Crystal record: NbMo3S3Se5 (Pm)

This crystal was built from NbW3S3Se5 (Pm; itself made from WSe2 by substitution) by replacing W by Mo.

How was it computed?
VASP relaxed the cell in PBE+D3(BJ), with PBE PAW potentials (S, Se, Nb_sv, Mo_sv), a 450 eV cutoff, Gaussian smearing of 0.1 eV.

Computing times, on virtual CPUs of a shared server
Method | k-points | One run
PBE+D3(BJ) (VASP) | 6×10×3 | 2.7 min on 4 CPUs
r2SCAN+rVV10 (VASP) | 6×10×3 | 4.6 min on 6 CPUs
One run is the wall time to compute the 12-atom cell from scratch, at fixed geometry with those k-points, plus any analysis of its bands, orbitals and charges, which differs between methods.

The density of states is a broadened average over interpolated bands, and can be 20% or more from the value at the Fermi level itself. The orbitals' densities at the program's own Fermi level add up to more than the PBE+D3(BJ) density of states. Two such values in three are over 10% too low, and some by half. The formation energy's elemental references include the S8 molecule.

What does the calculation predict?
Formation energy (eV/atom): PBE+D3(BJ) gives −0.835
Volume per atom (Å³): PBE+D3(BJ) gives 19.10
Density of states within 0.4 eV of E_F (states/eV per atom): PBE+D3(BJ) gives 0.26

It has no band gap in PBE+D3(BJ), and the states at the Fermi level are mainly Mo d and Nb d. The tight-binding model GFN1-xTB has no result, as it relaxes the crystal to another structure.

Where are the atoms?
The crystal is monoclinic, Pm (No. 6), with a = 5.658 Å, b = 3.268 Å, c = 12.398 Å, β = 90.6°. Its sites are S 1b (0.329, 1/2, 0.6209), 1b (0.674, 1/2, 0.3753), 1b (0.669, 1/2, 0.1278); Se 1b (0.335, 1/2, 0.8868), 1a (0.174, 0, 0.3862), 1a (0.167, 0, 0.1173), 1a (0.828, 0, 0.8812), 1a (0.822, 0, 0.6100); Nb 1a (0.169, 0, 0.7454); Mo 1b (0.344, 1/2, 0.2516), 1b (0.656, 1/2, 0.7457), 1a (0.831, 0, 0.2518).